Relaxed structures: TiTa2NiAl8

The Ti and Ni atoms of TiTa2NiAl8 were arranged in different patterns on the sites that they share. All patterns used one cell of 24 atoms with 4 of these sites, and the atoms and the lattice relaxed.

TiTa2NiAl8 (Fmmm), Fmmm order with 100% unlike pairs, relaxed in PBEsol (VASP):
{"group": "Fmmm", "cell": {"a": 7.823, "b": 7.837, "c": 23.781}, "sites": [["Al", "4a", 0, 0, 0], ["Al", "4b", 0, 0, 0.5], ["Al", "8c", 0, 0.25, 0.25], ["Al", "8d", 0.25, 0, 0.25], ["Al", "8e", 0.25, 0.25, 0], ["Al", "16j", 0.25, 0.25, 0.1671], ["Al", "16n", 0.243, 0, 0.0905], ["Ni", "8i", 0, 0, 0.1712], ["Ta", "16m", 0, 0.2441, 0.4198], ["Ti", "8i", 0, 0, 0.3271]]}

TiTa2NiAl8 (Fmmm), Fmmm order with 80% unlike pairs, relaxed in r2SCAN (VASP):
{"group": "Fmmm", "cell": {"a": 7.825, "b": 7.829, "c": 23.935}, "sites": [["Al", "8f", 0.25, 0.25, 0.25], ["Al", "8g", 0.2488, 0, 0], ["Al", "8h", 0, 0.2449, 0], ["Al", "8i", 0, 0, 0.2474], ["Al", "16j", 0.25, 0.25, 0.083], ["Al", "16m", 0, 0.2414, 0.1606], ["Ni", "8i", 0, 0, 0.0725], ["Ta", "16n", 0.2423, 0, 0.3309], ["Ti", "8i", 0, 0, 0.4213]]}

TiTa2NiAl8 (Fmmm), Fmmm order with 80% unlike pairs, relaxed in PBEsol (VASP):
{"group": "Fmmm", "cell": {"a": 7.802, "b": 7.831, "c": 23.902}, "sites": [["Al", "8f", 0.25, 0.25, 0.25], ["Al", "8g", 0.2447, 0, 0], ["Al", "8h", 0, 0.2491, 0], ["Al", "8i", 0, 0, 0.2471], ["Al", "16j", 0.25, 0.25, 0.0831], ["Al", "16n", 0.2397, 0, 0.1602], ["Ni", "8i", 0, 0, 0.0735], ["Ta", "16m", 0, 0.2402, 0.3313], ["Ti", "8i", 0, 0, 0.4212]]}
